Pb3MgSnTe5 (R3m)

Pb3MgSnTe5 was modelled from Pb3CdSnTe5 (R3m; itself made from Pb4SnTe5 by substitution) by replacing Cd by Mg.

Structure relaxed by PBEsol in our DFT code. Also run on that structure: the hybrid HSE06 (VASP). Relaxed separately: the machine-learned potential PET-OMAD-S and r2SCAN (our DFT code).

Computing times, on virtual CPUs of a shared AMD EPYC server
Method | k-points | One run
PBEsol (our DFT code) | 6×6×6 | 67 s on 1 CPU
r2SCAN (our DFT code) | 6×6×6 | 83 s on 1 CPU
HSE06 (VASP) | 4×4×4 | not given
B3LYP (our DFT code) | 4×4×4 | 1.9 min on 4 CPUs
PET-OMAD-S | n/a | under 1 s on 1 CPU
One run is the wall time to compute the 10-atom cell from scratch, at fixed geometry with those k-points, plus any analysis of its bands, orbitals and charges, which differs between methods. Semilocal runs correct the energies, forces and stresses of HSE06 (VASP) and B3LYP (our DFT code) for a coarse k-mesh, and a single run's time leaves them out.

Spin-orbit coupling is left out of the properties listed below, though the crystal holds Pb and Te. The HSE06 k-mesh is coarse, which can put its gap about 0.1 eV off. A review of the runs doubts the band gap and volume per atom from B3LYP (our DFT code), as this method may have relaxed the cell to another structure than the given one.

Trigonal, R3m (No. 160, hexagonal axes), with a = 4.460 Å, c = 54.745 Å
Mg 3a (0, 0, 0.7997)
Sn 3a (0, 0, 0.0011)
Te 3a (0, 0, 0.3017), 3a (0, 0, 0.4949), 3a (0, 0, 0.8986), 3a (0, 0, 0.7005), 3a (0, 0, 0.1043)
Pb 3a (0, 0, 0.4021), 3a (0, 0, 0.1972), 3a (0, 0, 0.6000)

Mg has 6 Te at 3.01 to 3.02 Å; Sn has 6 Te at 3.14 Å.

At 0 K, PBEsol finds no imaginary vibration at the zone centre.

Property | PBEsol | HSE06 | PET-OMAD-S | r2SCAN
Band gap (eV) | 0.43 | 0.78 | n/a | 0.74
Formation energy (eV/atom) | −0.439 | n/a | −0.438 | −0.542
Volume per atom (Å³) | 31.44 | n/a | 31.40 | 32.66
Bulk modulus (GPa) | n/a | n/a | 41 | 44
Harmonic-mean electron mass (m_e) | n/a | n/a | n/a | 0.159
Harmonic-mean hole mass (m_e) | 0.11 | n/a | n/a | 0.13

In PBEsol the gap is nearly direct; the valence edge is mainly Te p. The hybrid B3LYP in our DFT code disagrees on the band gap, giving 1.73 eV.